Hg2PCl (P3m1)

This crystal was modelled from Zn2PCl (P3m1; itself made from ZnS by substitution) by replacing Zn by Hg.

Quantum ESPRESSO relaxed the cell in PBE+D3(BJ), with GBRV 1.5 ultrasoft PBE pseudopotentials, cutoffs of 45 Ry for the orbitals and 360 Ry for the density, and Gaussian smearing of 0.1 eV.

Computing times, on virtual CPUs of a shared server
Method | k-points | One run
PBE+D3(BJ) (Quantum ESPRESSO) | 10×10×5 | 2.4 min on 1 CPU
r2SCAN+D3(BJ) (GPAW) | 10×10×5 | not given
HSE06 (VASP) | 6×6×3 | not given
One run is the wall time to compute the 4-atom cell from scratch, at fixed geometry with those k-points, plus any analysis of its bands, orbitals and charges, which differs between methods.

A machine-learned potential finds that this structure, once disturbed, distorts and gains at least 59 meV per atom. The density of states is a broadened average over interpolated bands, and can be 20% or more from the value at the Fermi level itself. The formation energy's elemental references include orthorhombic P. The Fermi velocity is from interpolated bands, which at times puts it 10 to 20% too low.

Method | Formation energy (eV/atom) | Volume per atom (Å³) | Density of states at E_F (states/eV per atom) | Mean Fermi velocity (10⁵ m/s)
PBE+D3(BJ) | −0.117 | 28.43 | 0.16 | 3.8

It has no band gap in PBE+D3(BJ). With 13×13×7 k-points in place of 10×10×5, PBE+D3(BJ) gives a mean Fermi velocity of 4.3 × 10⁵ m/s.

The crystal is trigonal, P3m1 (No. 156), with a = 4.305 Å, c = 7.084 Å. Its sites are P 1b (1/3, 2/3, 0.400); Cl 1c (2/3, 1/3, 0.863); Hg 1b (1/3, 2/3, 0.055), 1c (2/3, 1/3, 0.432).